Relaxed structures: La2V2O9

Hydrostatic pressure was applied to La2V2O9. The atoms and the lattice relaxed at each pressure.

La2V2O9 (C2/m), unstable to distortion according to a learned potential, relaxed in PBE (SIESTA):
{"group": "C2/m", "cell": {"a": 15.165, "b": 3.759, "c": 6.524, "beta": 107.62}, "sites": [["La", "4i", 0.1786, 0.5, 0.1722], ["O", "2c", 0, 0, 0.5], ["O", "4i", 0.0412, 0.5, 0.806], ["O", "4i", 0.0708, 0, 0.1456], ["O", "4i", 0.1671, 0, 0.8951], ["O", "4i", 0.2415, 0.5, 0.5409], ["V", "4i", 0.0395, 0, 0.7894]]}

La2V2O9 (C2/m), at 2.5 GPa, relaxed in PBEsol (VASP):
{"group": "C2/m", "cell": {"a": 14.839, "b": 3.697, "c": 6.35, "beta": 106.78}, "sites": [["La", "4i", 0.1781, 0.5, 0.1737], ["O", "2c", 0, 0, 0.5], ["O", "4i", 0.0418, 0.5, 0.807], ["O", "4i", 0.0712, 0, 0.1405], ["O", "4i", 0.1691, 0, 0.8918], ["O", "4i", 0.243, 0.5, 0.5422], ["V", "4i", 0.0415, 0, 0.7924]]}

La2V2O9 (C2/m), at 2.5 GPa, relaxed in PBE (SIESTA):
{"group": "C2/m", "cell": {"a": 15.023, "b": 3.745, "c": 6.457, "beta": 106.9}, "sites": [["La", "4i", 0.1778, 0.5, 0.1735], ["O", "2c", 0, 0, 0.5], ["O", "4i", 0.0415, 0.5, 0.8049], ["O", "4i", 0.0709, 0, 0.1433], ["O", "4i", 0.1682, 0, 0.8926], ["O", "4i", 0.2418, 0.5, 0.5426], ["V", "4i", 0.0408, 0, 0.79]]}

La2V2O9 (C2/m), at 5 GPa, relaxed in PBEsol (VASP):
{"group": "C2/m", "cell": {"a": 14.717, "b": 3.686, "c": 6.285, "beta": 105.91}, "sites": [["La", "4i", 0.1769, 0.5, 0.1753], ["O", "2c", 0, 0, 0.5], ["O", "4i", 0.0425, 0.5, 0.8058], ["O", "4i", 0.0709, 0, 0.139], ["O", "4i", 0.1703, 0, 0.8901], ["O", "4i", 0.2434, 0.5, 0.5438], ["V", "4i", 0.0431, 0, 0.7926]]}

La2V2O9 (C2/m), at 5 GPa, relaxed in PBE (SIESTA):
{"group": "C2/m", "cell": {"a": 14.895, "b": 3.733, "c": 6.389, "beta": 106.08}, "sites": [["La", "4i", 0.1768, 0.5, 0.1749], ["O", "2c", 0, 0, 0.5], ["O", "4i", 0.0421, 0.5, 0.8039], ["O", "4i", 0.0707, 0, 0.1411], ["O", "4i", 0.1693, 0, 0.8904], ["O", "4i", 0.242, 0.5, 0.5442], ["V", "4i", 0.0423, 0, 0.7905]]}

La2V2O9 (C2/m), at 7.5 GPa, relaxed in PBEsol (VASP):
{"group": "C2/m", "cell": {"a": 14.607, "b": 3.676, "c": 6.214, "beta": 104.91}, "sites": [["La", "4i", 0.1755, 0.5, 0.1771], ["O", "2c", 0, 0, 0.5], ["O", "4i", 0.0436, 0.5, 0.8046], ["O", "4i", 0.0705, 0, 0.1377], ["O", "4i", 0.1716, 0, 0.8887], ["O", "4i", 0.2439, 0.5, 0.5455], ["V", "4i", 0.0448, 0, 0.7928]]}

La2V2O9 (C2/m), at 7.5 GPa, relaxed in PBE (SIESTA):
{"group": "C2/m", "cell": {"a": 14.784, "b": 3.722, "c": 6.307, "beta": 105.03}, "sites": [["La", "4i", 0.1752, 0.5, 0.1767], ["O", "2c", 0, 0, 0.5], ["O", "4i", 0.0431, 0.5, 0.8028], ["O", "4i", 0.0703, 0, 0.1391], ["O", "4i", 0.1706, 0, 0.8883], ["O", "4i", 0.2426, 0.5, 0.5462], ["V", "4i", 0.0442, 0, 0.791]]}

La2V2O9 (C2/m), at 10 GPa, relaxed in PBEsol (VASP):
{"group": "C2/m", "cell": {"a": 14.503, "b": 3.667, "c": 6.132, "beta": 103.66}, "sites": [["La", "4i", 0.1737, 0.5, 0.1797], ["O", "2c", 0, 0, 0.5], ["O", "4i", 0.0452, 0.5, 0.8029], ["O", "4i", 0.0698, 0, 0.1363], ["O", "4i", 0.1732, 0, 0.8878], ["O", "4i", 0.2446, 0.5, 0.5473], ["V", "4i", 0.0471, 0, 0.7929]]}

La2V2O9 (C2/m), at 10 GPa, relaxed in PBE (SIESTA):
{"group": "C2/m", "cell": {"a": 14.684, "b": 3.712, "c": 6.216, "beta": 103.78}, "sites": [["La", "4i", 0.1735, 0.5, 0.1792], ["O", "2c", 0, 0, 0.5], ["O", "4i", 0.0448, 0.5, 0.8014], ["O", "4i", 0.0696, 0, 0.1374], ["O", "4i", 0.1722, 0, 0.8867], ["O", "4i", 0.2433, 0.5, 0.5482], ["V", "4i", 0.0466, 0, 0.7914]]}
